Relaxed structures: MgCdZn2O4

In MgCdZn2O4, one O atom in 16 was replaced by N, P or As. All runs used one cell of 32 atoms, in which the atoms and the lattice relaxed.

MgCdZn2O4 (I-4), relaxed in r2SCAN:
{"group": "I-4", "cell": {"a": 4.691, "c": 9.297}, "sites": [["Cd", "2d", 0, 0.5, 0.75], ["Mg", "2a", 0, 0, 0], ["O", "8g", 0.2291, 0.2688, 0.1155], ["Zn", "2b", 0, 0, 0.5], ["Zn", "2c", 0, 0.5, 0.25]]}

MgCdZn2O4 (I-4), relaxed in PBEsol:
{"group": "I-4", "cell": {"a": 4.687, "c": 9.289}, "sites": [["Cd", "2d", 0, 0.5, 0.75], ["Mg", "2a", 0, 0, 0], ["O", "8g", 0.2303, 0.2693, 0.116], ["Zn", "2b", 0, 0, 0.5], ["Zn", "2c", 0, 0.5, 0.25]]}

MgCdZn2O4 (I-4), relaxed in HISS:
{"group": "I-4", "cell": {"a": 4.672, "c": 9.272}, "sites": [["Cd", "2d", 0, 0.5, 0.75], ["Mg", "2a", 0, 0, 0], ["O", "8g", 0.2308, 0.2679, 0.1164], ["Zn", "2b", 0, 0, 0.5], ["Zn", "2c", 0, 0.5, 0.25]]}

N substituting for O in MgCdZn2O4 (I-4), 1 in 16, spin-polarized, relaxed in r2SCAN:
32
Lattice="4.6497 4.7061 0.0325 -4.6737 4.7302 -0.0185 -4.6107 0.0261 9.3122" pbc="T T T"
Mg -0.032 9.418 0.021
O -1.298 3.656 1.067
O -3.46 5.81 1.1
O 1.229 5.766 1.077
O -1.279 8.303 1.065
Cd -0.019 2.423 2.312
Zn 2.378 4.719 2.329
Zn -2.338 4.756 2.34
Cd 0.036 7.096 2.343
N -1.241 1.045 3.577
O 1.27 3.619 3.59
O -3.38 3.655 3.594
O -1.243 5.823 3.585
Zn -4.679 4.737 4.647
Mg -2.286 2.456 4.688
Zn 0.034 4.755 4.669
Mg -2.325 7.079 4.662
O -3.522 1.306 5.718
O -5.711 3.42 5.737
O -1.025 3.497 5.78
O -3.564 5.998 5.757
Cd -6.961 4.735 6.948
Zn -4.618 2.368 6.986
Cd -2.305 4.755 7.022
Zn -4.637 7.103 6.988
O -3.568 3.459 8.25
O -5.719 6.001 8.223
O -1.025 5.993 8.284
O -3.568 8.185 8.254
Zn -2.304 2.36 9.318
Mg -4.642 4.746 9.3
Zn -2.312 7.087 9.331

N substituting for O in MgCdZn2O4 (I-4), 1 in 16, spin-polarized, relaxed in PBEsol:
32
Lattice="4.665 4.6749 0.0187 -4.6715 4.6814 -0.0077 -4.6419 0.0142 9.3459" pbc="T T T"
Zn 2.321 7.015 0.02
Mg -0.007 9.349 0.019
O -1.269 3.604 1.085
O 1.24 5.739 1.082
O -3.416 5.756 1.09
O -1.273 8.254 1.08
Zn -2.328 4.692 2.342
Zn 2.365 4.704 2.345
Cd 0.023 7.034 2.345
Cd -0.028 2.329 2.351
N -1.247 1.04 3.579
O -3.401 3.619 3.6
O 1.258 3.595 3.577
O -1.243 5.766 3.588
Mg -2.326 2.388 4.711
Zn -4.68 4.719 4.662
Zn 0.018 4.692 4.674
Mg -2.319 7.025 4.67
O -3.58 1.27 5.761
O -5.716 3.41 5.757
O -1.049 3.447 5.787
O -3.56 5.944 5.776
Zn -4.649 2.346 7.019
Cd -6.984 4.682 6.988
Cd -2.309 4.701 7.04
Zn -4.646 7.029 7.012
O -5.732 5.942 8.247
O -3.575 3.424 8.265
O -1.049 5.95 8.297
O -3.575 8.106 8.273
Zn -2.315 2.341 9.345
Mg -4.657 4.689 9.34

N substituting for O in MgCdZn2O4 (I-4), 1 in 16, spin-polarized, relaxed in HSE06:
32
Lattice="4.6611 4.7194 0.0308 -4.6814 4.7399 -0.0188 -4.6217 0.0224 9.3416" pbc="T T T"
Mg -0.027 9.444 0.019
O -1.293 3.665 1.072
O -3.477 5.831 1.109
O 1.226 5.789 1.079
O -1.265 8.318 1.066
Cd -0.019 2.442 2.312
Zn 2.373 4.719 2.322
Zn -2.347 4.769 2.347
Cd 0.033 7.109 2.35
N -1.241 1.033 3.59
O -3.384 3.647 3.594
O 1.263 3.618 3.6
O -1.244 5.844 3.592
Mg -2.289 2.461 4.703
Zn -4.668 4.732 4.675
Zn 0.035 4.767 4.683
Mg -2.33 7.098 4.678
O -3.52 1.305 5.739
O -5.734 3.429 5.764
O -1.035 3.507 5.8
O -3.558 6.007 5.783
Zn -4.629 2.371 7.008
Cd -6.976 4.745 6.971
Cd -2.306 4.763 7.046
Zn -4.644 7.118 7.009
O -5.733 6.006 8.241
O -3.571 3.473 8.271
O -1.03 6 8.304
O -3.57 8.212 8.273
Zn -2.308 2.363 9.346
Mg -4.652 4.757 9.326
Zn -2.316 7.105 9.356

N substituting for O in MgCdZn2O4 (I-4), 1 in 16, spin-polarized, relaxed in HISS:
32
Lattice="4.6412 4.6956 0.0307 -4.659 4.7137 -0.0186 -4.6007 0.0212 9.2786" pbc="T T T"
Mg -0.023 9.395 0.02
O -1.288 3.64 1.069
O -3.456 5.806 1.104
O 1.223 5.763 1.075
O -1.261 8.272 1.062
Cd -0.013 2.433 2.294
Zn -2.334 4.745 2.329
Zn 2.355 4.691 2.306
Cd 0.033 7.072 2.334
N -1.234 1.019 3.564
O -3.37 3.629 3.564
O 1.252 3.601 3.574
O -1.233 5.809 3.564
Zn -4.639 4.704 4.646
Mg -2.317 7.061 4.647
Mg -2.28 2.448 4.671
Zn 0.036 4.742 4.653
O -3.508 1.295 5.704
O -5.703 3.415 5.729
O -3.541 5.97 5.748
O -1.027 3.491 5.764
Cd -6.944 4.718 6.925
Zn -4.607 2.357 6.961
Cd -2.292 4.736 7.001
Zn -4.621 7.079 6.962
O -3.55 3.451 8.211
O -5.71 5.977 8.181
O -1.028 5.972 8.245
O -3.548 8.165 8.214
Zn -2.296 2.35 9.283
Mg -4.63 4.731 9.262
Zn -2.303 7.067 9.294

P substituting for O in MgCdZn2O4 (I-4), 1 in 16, spin-polarized, relaxed in r2SCAN:
32
Lattice="4.6867 4.7036 0.0467 -4.7485 4.7655 -0.0004 -4.6708 0.0767 9.466" pbc="T T T"
Zn -2.411 2.413 0.026
Mg -4.708 4.724 0.025
O 1.121 5.801 1.031
O -1.308 8.261 1.037
O -1.326 3.717 1.06
O -3.417 5.81 1.065
Zn 2.238 4.605 2.109
Cd 0.073 2.456 2.179
Zn -2.352 4.782 2.395
Cd 0.03 7.142 2.424
P -1.311 1.059 3.62
O 1.26 3.639 3.627
O -3.434 3.714 3.693
O -1.27 5.868 3.657
Zn 0.001 4.782 4.746
Mg -2.35 7.135 4.747
Zn -4.607 4.733 4.938
Mg -2.502 2.631 5.024
O -3.698 1.343 5.917
O -5.781 3.43 5.909
O -3.537 6.066 5.946
O -1.068 3.596 5.957
Cd -7.102 4.782 7.008
Zn -4.698 7.192 7.103
Zn -4.734 2.403 7.22
Cd -2.289 4.857 7.278
O -5.826 6.057 8.253
O -3.62 3.526 8.41
O -3.641 8.256 8.405
O -1.059 6.064 8.582
Mg -4.781 4.833 9.381
Zn -7.053 7.118 9.377

P substituting for O in MgCdZn2O4 (I-4), 1 in 16, spin-polarized, relaxed in PBEsol:
32
Lattice="4.674 4.6919 0.0467 -4.7377 4.7557 -0.0011 -4.6585 0.0768 9.47" pbc="T T T"
Zn -2.405 2.408 0.025
Mg -4.692 4.715 0.025
O 1.118 5.794 1.035
O -1.302 8.236 1.043
O -1.323 3.7 1.07
O -3.408 5.808 1.075
Zn 2.226 4.587 2.098
Cd 0.056 2.435 2.201
Zn -2.345 4.773 2.395
Cd 0.032 7.123 2.427
P -1.332 1.044 3.629
O 1.253 3.633 3.623
O -3.433 3.713 3.685
O -1.261 5.852 3.654
Zn 0.007 4.772 4.743
Mg -2.341 7.124 4.745
Zn -4.599 4.731 4.939
Mg -2.503 2.635 5.032
O -3.692 1.333 5.922
O -5.76 3.428 5.914
O -3.529 6.05 5.948
O -1.055 3.592 5.958
Cd -7.081 4.775 7.006
Zn -4.685 7.177 7.106
Zn -4.722 2.397 7.224
Cd -2.28 4.845 7.273
O -5.816 6.048 8.253
O -3.602 3.517 8.407
O -3.623 8.237 8.402
O -1.062 6.05 8.58
Mg -4.769 4.819 9.383
Zn -7.036 7.105 9.382

P substituting for O in MgCdZn2O4 (I-4), 1 in 16, spin-polarized, relaxed in HSE06 (doubtful):
32
Lattice="4.7032 4.7174 0.0446 -4.7645 4.7787 0.0005 -4.69 0.0754 9.4815" pbc="T T T"
Zn -2.418 2.421 0.02
Mg -4.724 4.738 0.02
O 1.119 5.829 1.034
O -1.301 8.286 1.039
O -1.322 3.723 1.066
O -3.439 5.83 1.072
Zn 2.24 4.615 2.095
Cd 0.071 2.46 2.174
Zn -2.362 4.792 2.403
Cd 0.024 7.161 2.431
P -1.323 1.063 3.636
O 1.259 3.64 3.627
O -3.446 3.711 3.694
O -1.274 5.892 3.661
Zn -0.002 4.795 4.754
Mg -2.359 7.159 4.757
Zn -4.612 4.739 4.949
Mg -2.514 2.636 5.03
O -3.701 1.342 5.932
O -5.81 3.447 5.926
O -1.083 3.606 5.969
O -3.544 6.083 5.961
Cd -7.12 4.8 7.023
Zn -4.718 7.211 7.117
Zn -4.752 2.409 7.229
Cd -2.305 4.865 7.283
O -5.848 6.069 8.271
O -3.631 3.54 8.421
O -3.649 8.29 8.409
O -1.073 6.071 8.579
Mg -4.796 4.846 9.4
Zn -7.075 7.136 9.4

As substituting for O in MgCdZn2O4 (I-4), 1 in 16, spin-polarized, relaxed in r2SCAN:
32
Lattice="4.6968 4.7165 0.0525 -4.7668 4.7865 0.0039 -4.6834 0.0912 9.4618" pbc="T T T"
Zn -2.425 2.429 0.032
Mg -4.717 4.738 0.033
O 1.102 5.822 1.018
O -1.311 8.271 1.031
O -1.338 3.74 1.054
O -3.417 5.826 1.061
Cd 0.103 2.487 2.132
Zn 2.215 4.588 2.051
Zn -2.357 4.802 2.402
Cd 0.036 7.166 2.438
As -1.342 1.079 3.625
O 1.261 3.655 3.627
O -3.446 3.74 3.705
O -1.276 5.895 3.662
Zn -0.003 4.803 4.747
Mg -2.358 7.168 4.75
Zn -4.594 4.745 4.983
Mg -2.537 2.679 5.071
O -3.726 1.359 5.93
O -5.799 3.445 5.921
O -1.076 3.631 5.974
O -3.537 6.101 5.966
Cd -7.132 4.809 6.993
Zn -4.714 7.236 7.104
Zn -4.757 2.418 7.238
Cd -2.29 4.894 7.303
O -5.851 6.09 8.232
O -3.633 3.55 8.416
O -3.656 8.298 8.407
O -1.064 6.097 8.612
Mg -4.811 4.868 9.363
Zn -7.069 7.146 9.362

As substituting for O in MgCdZn2O4 (I-4), 1 in 16, spin-polarized, relaxed in PBEsol:
32
Lattice="4.6856 4.705 0.0537 -4.7551 4.7746 0.0018 -4.6687 0.0899 9.4679" pbc="T T T"
Zn -2.418 2.423 0.031
Mg -4.701 4.728 0.031
O 1.098 5.816 1.022
O -1.303 8.244 1.035
O -1.334 3.721 1.064
O -3.409 5.821 1.072
Zn 2.201 4.567 2.036
Cd 0.089 2.468 2.159
Zn -2.348 4.79 2.403
Cd 0.036 7.148 2.441
As -1.364 1.057 3.634
O 1.259 3.651 3.625
O -3.444 3.734 3.697
O -1.266 5.876 3.661
Zn 0.006 4.793 4.745
Mg -2.345 7.155 4.749
Zn -4.58 4.741 4.985
Mg -2.537 2.684 5.085
O -3.717 1.348 5.935
O -5.774 3.442 5.926
O -1.059 3.625 5.976
O -3.525 6.084 5.969
Cd -7.108 4.799 6.992
Zn -4.696 7.219 7.109
Zn -4.743 2.41 7.242
Cd -2.277 4.88 7.301
O -5.839 6.077 8.233
O -3.612 3.539 8.413
O -3.633 8.277 8.406
O -1.063 6.081 8.612
Mg -4.797 4.852 9.367
Zn -7.052 7.129 9.368

As substituting for O in MgCdZn2O4 (I-4), 1 in 16, spin-polarized, relaxed in HSE06 (doubtful):
32
Lattice="4.7157 4.7299 0.05 -4.783 4.7972 0.0048 -4.7043 0.0882 9.4792" pbc="T T T"
Zn -2.431 2.436 0.026
Mg -4.734 4.751 0.027
O 1.103 5.849 1.021
O -1.305 8.297 1.033
O -1.331 3.744 1.061
O -3.438 5.843 1.067
Zn 2.218 4.6 2.039
Cd 0.097 2.482 2.132
Zn -2.365 4.81 2.41
Cd 0.03 7.185 2.444
As -1.359 1.079 3.642
O 1.261 3.652 3.624
O -3.46 3.736 3.708
O -1.278 5.916 3.666
Zn -0.004 4.813 4.755
Mg -2.364 7.189 4.76
Zn -4.601 4.753 4.991
Mg -2.553 2.682 5.08
O -3.731 1.355 5.947
O -5.827 3.46 5.938
O -1.091 3.637 5.985
O -3.544 6.116 5.98
Cd -7.15 4.824 7.012
Zn -4.733 7.25 7.119
Zn -4.776 2.423 7.248
Cd -2.305 4.899 7.309
O -5.873 6.098 8.253
O -3.643 3.562 8.427
O -3.663 8.329 8.414
O -1.077 6.101 8.608
Mg -4.825 4.878 9.385
Zn -7.092 7.161 9.388

As substituting for O in MgCdZn2O4 (I-4), 1 in 16, spin-polarized, relaxed in HISS (doubtful):
32
Lattice="4.6919 4.706 0.0491 -4.7572 4.7713 0.0028 -4.6783 0.0844 9.4181" pbc="T T T"
Zn -2.419 2.423 0.025
Mg -4.709 4.726 0.027
O 1.1 5.821 1.015
O -1.303 8.252 1.028
O -1.326 3.72 1.054
O -3.413 5.816 1.059
Zn 2.208 4.583 2.029
Cd 0.106 2.478 2.109
Zn -2.354 4.781 2.394
Cd 0.028 7.148 2.424
As -1.34 1.08 3.613
O 1.253 3.639 3.594
O -1.266 5.878 3.636
O -3.447 3.715 3.681
Zn -0.006 4.784 4.724
Mg -2.352 7.148 4.728
Mg -2.542 2.664 5.047
Zn -4.576 4.725 4.958
O -3.713 1.338 5.912
O -5.79 3.444 5.904
O -1.083 3.617 5.95
O -3.525 6.075 5.947
Cd -7.113 4.793 6.969
Zn -4.706 7.209 7.07
Zn -4.748 2.406 7.201
Cd -2.288 4.871 7.264
O -5.845 6.067 8.192
O -3.617 3.537 8.367
O -3.64 8.277 8.355
O -1.072 6.071 8.55
Mg -4.799 4.851 9.32
Zn -7.051 7.12 9.324
